Crystal record: SmCr2GeC (Cmcm)

The starting structure is that of GdFe2SiC (Cmcm), with Gd replaced by Sm, Fe replaced by Cr, and Si replaced by Ge.

VASP relaxed the atoms and the lattice in PBE, with PBE PAW potentials (C, Cr_pv, Ge_d, Sm_3), a 520 eV cutoff, Gaussian smearing of 0.1 eV and 7×7×4 k-points along the computed cell's own vectors. The spins are collinear and spin–orbit coupling is left out, so no moment has an orbital part. An atom's moment is the part within a sphere round it, so the atoms' moments needn't add up to the cell's.

Computing times, on virtual CPUs of a shared Intel Xeon server
Method | k-points | Work | Runs | Total CPU time
PBE (VASP) | 7×7×4 | 1 cell of 10 atoms, relaxed | 7 | 2.7 h
A total includes any relaxation, mostly from another method's geometry, and further runs for band edges, spin states, other properties or references, whose cells and meshes can differ.

The 4f electrons of Sm are frozen in the core, as in Sm³⁺, so no computed moment includes theirs. By Hund's rules the free ion has 0.71 μB, from spin and orbit together, and a crystal's field can lower that. The PBE formation energy is against the pure elements, each relaxed by the same method, and has no fitted corrections. In a test on known compounds, such values lay typically 0.05 eV per atom from measured enthalpies, and over 0.18 in one case of ten. It doesn't show whether the crystal is stable against other compounds.

The crystal is orthorhombic, Cmcm (No. 63), with a = 3.773 Å, b = 10.632 Å, c = 7.441 Å. These and the sites are of the conventional cell, and the computed one has 10 atoms.

Element | Site | Position | Spin moment in PBE, without the 4f electrons of Sm (μB)
C | 4a | 0, 0, 0 | 0.00
Cr | 8f | 0, 0.1732, 0.0577 | 0.00
Ge | 4c | 0, 0.7393, 1/4 | 0.00
Sm | 4c | 0, 0.4621, 1/4 | 0.00

Property | Method and value
Net spin moment of the 10-atom cell, without the 4f electrons of Sm | PBE gives 0.00 μB
Formation energy | PBE gives −0.262 eV/atom
Volume | PBE gives 14.93 Å³ per atom

In PBE the state given has no atom with a moment of 0.1 μB or more, and no gap or one of under 0.1 eV. Its spins started with sizes of 3 μB on Cr. The crystal was first relaxed from a start with parallel spins, and two other patterns of signs were then tried at that geometry. Both ended with much the same moments as the first. An order that wasn't tried may lie lower. The relaxation kept the symmetry of the atoms and their starting spins. Any distortions of under 0.02 Å were then averaged out.